Relaxed structures: Al4P3As

Biaxial strain was applied to Al4P3As in the (100) plane. Positive strain is tensile. Indices refer to the conventional cell of the ordered crystal (Pm). On the cubic axes of the simpler crystal in which P and As aren't told apart, (100) is of the type {211}. The atoms and the rest of the lattice relaxed, so that the only stress is the imposed one.

Al4P3As (Pm), -1.5% biaxial strain in the (100) plane, relaxed in PBEsol (VASP):
{"group": "Pm", "cell": {"a": 9.421, "b": 3.847, "c": 9.613, "beta": 108.58}, "sites": [["Al", "1a", 0.003, 0, 0.0072], ["Al", "1a", 0.2554, 0, 0.7562], ["Al", "1a", 0.4966, 0, 0.5014], ["Al", "1a", 0.7594, 0, 0.2543], ["Al", "1b", 0.1284, 0.5, 0.3819], ["Al", "1b", 0.3708, 0.5, 0.1285], ["Al", "1b", 0.6279, 0.5, 0.8701], ["Al", "1b", 0.8873, 0.5, 0.6388], ["As", "1a", 0.7558, 0, 0.5065], ["As", "1b", 0.6268, 0.5, 0.1234], ["P", "1a", 0.0084, 0, 0.2556], ["P", "1a", 0.2509, 0, 0.0019], ["P", "1a", 0.5029, 0, 0.749], ["P", "1b", 0.1339, 0.5, 0.6308], ["P", "1b", 0.3758, 0.5, 0.3763], ["P", "1b", 0.8813, 0.5, 0.8825]]}

Al4P3As (Pm), -0.75% biaxial strain in the (100) plane, relaxed in PBEsol (VASP):
{"group": "Pm", "cell": {"a": 9.493, "b": 3.876, "c": 9.587, "beta": 109.04}, "sites": [["Al", "1a", 0.0032, 0, 0.0068], ["Al", "1a", 0.2557, 0, 0.7558], ["Al", "1a", 0.4968, 0, 0.501], ["Al", "1a", 0.7596, 0, 0.2539], ["Al", "1b", 0.1286, 0.5, 0.3815], ["Al", "1b", 0.371, 0.5, 0.128], ["Al", "1b", 0.6281, 0.5, 0.8697], ["Al", "1b", 0.8875, 0.5, 0.6384], ["As", "1a", 0.7556, 0, 0.5069], ["As", "1b", 0.6265, 0.5, 0.1238], ["P", "1a", 0.0082, 0, 0.256], ["P", "1a", 0.2506, 0, 0.0023], ["P", "1a", 0.5027, 0, 0.7495], ["P", "1b", 0.1337, 0.5, 0.6312], ["P", "1b", 0.3755, 0.5, 0.3767], ["P", "1b", 0.8811, 0.5, 0.8829]]}

Al4P3As (Pm), +0.75% biaxial strain in the (100) plane, relaxed in PBEsol (VASP):
{"group": "Pm", "cell": {"a": 9.539, "b": 3.935, "c": 9.636, "beta": 109.94}, "sites": [["Al", "1a", 0.006, 0, 0.0036], ["Al", "1a", 0.2531, 0, 0.7601], ["Al", "1a", 0.5003, 0, 0.4971], ["Al", "1a", 0.7551, 0, 0.2561], ["Al", "1b", 0.1272, 0.5, 0.3713], ["Al", "1b", 0.3807, 0.5, 0.1291], ["Al", "1b", 0.6377, 0.5, 0.8879], ["Al", "1b", 0.8691, 0.5, 0.6286], ["As", "1a", 0.5077, 0, 0.7552], ["As", "1b", 0.1247, 0.5, 0.6261], ["P", "1a", 0.0029, 0, 0.2501], ["P", "1a", 0.2567, 0, 0.0077], ["P", "1a", 0.7503, 0, 0.5023], ["P", "1b", 0.3774, 0.5, 0.375], ["P", "1b", 0.632, 0.5, 0.1333], ["P", "1b", 0.8835, 0.5, 0.8807]]}

Al4P3As (Pm), +1.5% biaxial strain in the (100) plane, relaxed in PBEsol (VASP):
{"group": "Pm", "cell": {"a": 9.517, "b": 3.964, "c": 9.708, "beta": 110.38}, "sites": [["Al", "1a", 0.0056, 0, 0.0038], ["Al", "1a", 0.2528, 0, 0.7603], ["Al", "1a", 0.5, 0, 0.4972], ["Al", "1a", 0.7547, 0, 0.2563], ["Al", "1b", 0.1268, 0.5, 0.3715], ["Al", "1b", 0.3804, 0.5, 0.1293], ["Al", "1b", 0.6373, 0.5, 0.8881], ["Al", "1b", 0.8688, 0.5, 0.6288], ["As", "1a", 0.508, 0, 0.7551], ["As", "1b", 0.1251, 0.5, 0.626], ["P", "1a", 0.0032, 0, 0.2499], ["P", "1a", 0.2571, 0, 0.0075], ["P", "1a", 0.7507, 0, 0.5022], ["P", "1b", 0.3777, 0.5, 0.3747], ["P", "1b", 0.6324, 0.5, 0.1331], ["P", "1b", 0.8838, 0.5, 0.8806]]}

Al4P3As (Pm), +1.5% biaxial strain in the (100) plane, other dimensions held, relaxed in PBEsol (VASP):
{"group": "Pm", "cell": {"a": 9.579, "b": 3.964, "c": 9.708, "beta": 109.76}, "sites": [["Al", "1a", 0.0057, 0, 0.0036], ["Al", "1a", 0.253, 0, 0.7601], ["Al", "1a", 0.5003, 0, 0.4971], ["Al", "1a", 0.7549, 0, 0.256], ["Al", "1b", 0.1271, 0.5, 0.3714], ["Al", "1b", 0.3805, 0.5, 0.1291], ["Al", "1b", 0.6373, 0.5, 0.8878], ["Al", "1b", 0.8691, 0.5, 0.6286], ["As", "1a", 0.5078, 0, 0.7552], ["As", "1b", 0.125, 0.5, 0.6263], ["P", "1a", 0.0031, 0, 0.2502], ["P", "1a", 0.2568, 0, 0.0077], ["P", "1a", 0.7506, 0, 0.5024], ["P", "1b", 0.3777, 0.5, 0.375], ["P", "1b", 0.6321, 0.5, 0.1332], ["P", "1b", 0.8835, 0.5, 0.8807]]}
